Relaxed structures: HfWC

Superlattices of HfWC and ZrWC were built with (0001) interfaces. Each has n planes of Hf and then n of Zr, and n was varied. Each stands free: its atoms and lattice relaxed, so the two kinds of layer share one in-plane lattice. The two pure crystals are given unstrained, in the same structure.

HfZrW2C2 (P3m1), 2 + 2 superlattice, relaxed in PBEsol (VASP):
{"group": "P3m1", "cell": {"a": 3.104, "c": 20.059}, "sites": [["C", "1b", "1/3", "2/3", 0.001], ["C", "1b", "1/3", "2/3", 0.2536], ["C", "1b", "1/3", "2/3", 0.5054], ["C", "1b", "1/3", "2/3", 0.7529], ["Hf", "1a", 0, 0, 0.6862], ["Hf", "1a", 0, 0, 0.9342], ["W", "1c", "2/3", "1/3", 0.0596], ["W", "1c", "2/3", "1/3", 0.3113], ["W", "1c", "2/3", "1/3", 0.5632], ["W", "1c", "2/3", "1/3", 0.8115], ["Zr", "1a", 0, 0, 0.1845], ["Zr", "1a", 0, 0, 0.4365]]}
